Crystal record: Sn2SBr2 (R-3m)

This crystal was built from Pb2SeBr2 (R-3m) by replacing Se by S, then replacing Pb by Sn.

Method
The geometry is from r2SCAN+rVV10 (VASP, 520 eV cutoff) under symmetry constraints. Single-point runs followed with G0W0@HSE06 (VASP). Values from rev-vdW-DF2 (VASP) follow a separate relaxation.

Computing times, on virtual CPUs of a shared Intel Xeon server
Method | k-points | One run
r2SCAN+rVV10 (VASP) | 7×7×7 | not given
rev-vdW-DF2 (VASP) | 7×7×7 | not given
TASK (GPAW) | 7×7×7 | 11 min on 2 CPUs
HSE06 (VASP) | 4×4×4 | not given
DD-RSH-CAM (VASP) | 4×4×4 | not given
G0W0@HSE06 (VASP) | 4×4×4 | not given
evGW0@r2SCAN (VASP) | 4×4×4 | not given
RPA@r2SCAN (VASP) | n/a | not given
One run is the wall time to compute the 5-atom cell from scratch, at fixed geometry with those k-points, plus any analysis of its bands, orbitals and charges, which differs between methods. One run of DD-RSH-CAM (VASP) leaves out the run for its permittivity. The RPA's time for a cell covers about twenty starts of its program, on the primitive cell and several k-meshes, which count as one run.

The G0W0@HSE06 gap is rough, as its basis and k-mesh aren't fully converged. The formation energy's elemental references include the Br2 molecule and the S8 molecule.

Structure
The crystal is trigonal (R-3m). Its primitive cell in fractional coordinates:
a, b, c = 4.186, 4.186, 10.067 Å; α, β, γ = 102°, 102°, 60°
S 0 0 0
Br 0.7823 0.7823 0.3469
Br 0.2177 0.2177 0.6531
Sn 0.6105 0.6105 0.8316
Sn 0.3895 0.3895 0.1684

Stability
At 0 K, rev-vdW-DF2 finds no imaginary vibration at the zone centre, though BEEF-vdW in the program VASP finds a vibration that is very soft or unstable. The RPA's numerical error is about 5 meV per atom in a crystal with a clear gap and 15 in one without, or at times three times that, so it doesn't resolve smaller differences. In RPA@r2SCAN (VASP), at the r2SCAN+rVV10 geometry, this crystal's formation energy from the elements is −0.701 eV/atom.

Properties
Method | Band gap (eV) | Formation energy (eV/atom) | Volume per atom (Å³) | Bulk modulus (GPa)
r2SCAN+rVV10 | 0.92 | −0.766 | 29.67 | 24
G0W0@HSE06 | 1.51 | n/a | n/a | n/a
rev-vdW-DF2 | 0.78 | −0.815 | 29.94 | 23

In r2SCAN+rVV10 the gap is direct; the valence edge is mainly Sn s, S p and Br p; the conduction edge is mainly Sn p. The self-consistent evGW0@r2SCAN in the program VASP gives a band gap of 1.42 eV. BEEF-vdW in the program VASP disagrees on the volume per atom, giving 32.70 Å³. Local-orbital LDA in the program SIESTA disagrees on the volume per atom, giving 27.55 Å³.